CsKPdI3Cl (Pm)

This crystal was built from CsKPdCl4 (Pmmm) by replacing 75% of the Cl by I in an ordered pattern.

Method
HSE06: hybrid DFT (our DFT code), gave the structure
r2SCAN: meta-GGA DFT (our DFT code), relaxed for itself
SevenNet-l3i5: machine-learned potential, relaxed for itself

Computing times, on virtual CPUs of a shared AMD EPYC server
Method | k-points | One run
HSE06 (our DFT code) | 6×4×4 | 84 s on 4 CPUs
r2SCAN (our DFT code) | 6×4×4 | 2 min on 1 CPU
r2SCAN+rVV10 (VASP) | 6×4×4 | not given
HISS (our DFT code) | 4×2×2 | 1.8 min on 1 CPU
SevenNet-l3i5 | n/a | under 1 s on 1 CPU
One run is the wall time to compute the 7-atom cell from scratch, at fixed geometry with those k-points, plus any analysis of its bands, orbitals and charges, which differs between methods. Semilocal runs correct the energies, forces and stresses of HISS (our DFT code) for a coarse k-mesh, and a single run's time leaves them out.

Spin-orbit coupling is left out of the properties listed below, though the crystal holds I. The formation energy's elemental references include the I2 molecule.

Structure
data_CsKPdI3Cl
_symmetry_space_group_name_H-M 'Pm'
_symmetry_Int_Tables_number 6
_cell_length_a 7.811
_cell_length_b 4.75
_cell_length_c 8.359
_cell_angle_alpha 90
_cell_angle_beta 96.15
_cell_angle_gamma 90
loop_
_atom_site_label
_atom_site_fract_x
_atom_site_fract_y
_atom_site_fract_z
I1 0.2498 0.5 0.7393
I2 0.7458 0.5 0.2681
Cl1 0.7871 0.5 0.6901
I3 0.2222 0.5 0.2994
K1 0.5267 0 0.5212
Pd1 0.9962 0.5 0.5043
Cs1 0.9722 0 0.9775

Stability
At 0 K, HSE06 finds no imaginary vibration at the zone centre. Its HSE06 energy of mixing from CsKPdCl4 and CsKPdI4 in the Pmmm structure is +5 meV/atom.

Properties
Property | HSE06 | r2SCAN | SevenNet-l3i5
Band gap (eV) | 2.01 | 1.21 | n/a
Formation energy (eV/atom) | −1.297 | −1.344 | −1.182
Volume per atom (Å³) | 44.05 | 42.77 | 45.15
Bulk modulus (GPa) | n/a | n/a | 7
Harmonic-mean electron mass (m_e) | n/a | 0.736 | n/a
Shear modulus (GPa) | n/a | n/a | 4

In HSE06 the gap is indirect.